Relaxed structures: AgGaSe2

Films of AgGaSe2 with (110) faces were cut to different thicknesses. Each has the bulk's composition, and bare surfaces. The in-plane lattice was held at the bulk's, and all atoms relaxed.

The (110) surface of AgGaSe2 (I-42d), 4.3 Å film, relaxed in PBE (VASP):
8
Lattice="7.0724 0 0 -1.9033 6.8114 0 0 0 15.3805" pbc="T T F"
Se 3.948 2.377 6.033
Se -0.617 5.985 6.786
Ga 3.331 0.423 7.214
Ag 5.92 3.135 7.47
Ag 2.383 3.135 7.91
Ga 6.868 0.423 8.167
Se 2.919 5.985 8.594
Se 0.412 2.377 9.347

The (110) surface of AgGaSe2 (I-42d), 6.4 Å film, relaxed in PBE (VASP):
12
Lattice="7.0724 0 0 -1.9033 6.8114 0 0 0 17.5182" pbc="T T F"
Se 3.662 2.422 6.223
Se -0.706 6.117 6.701
Ga 3.356 0.319 7.193
Ag 5.81 3.525 7.183
Se 2.94 5.81 8.554
Ag 3.195 2.942 8.759
Ga -1.865 6.782 8.759
Se 0.365 2.416 8.964
Ag 3.338 0.267 10.335
Ga 5.765 3.494 10.325
Se -0.913 5.845 10.817
Se 3.822 2.632 11.295

The (110) surface of AgGaSe2 (I-42d), 8.6 Å film, relaxed in PBE (VASP):
16
Lattice="7.0724 0 0 -1.9033 6.8114 0 0 0 19.6559" pbc="T T F"
Se 3.705 2.344 6.08
Se -0.705 6.127 6.702
Ag 5.732 3.551 7.121
Ga 3.345 0.352 7.238
Ag 2.851 3.141 8.429
Se 2.886 5.918 8.743
Ga -1.852 6.787 8.748
Se 0.226 2.432 8.915
Se -0.726 5.838 10.741
Se 3.838 2.512 10.913
Ga -0.9 3.381 10.907
Ag 1.9 6.546 11.227
Ga 2.394 3.758 12.418
Ag 6.684 0.146 12.534
Se 0.246 2.721 12.954
Se 2.753 5.749 13.576
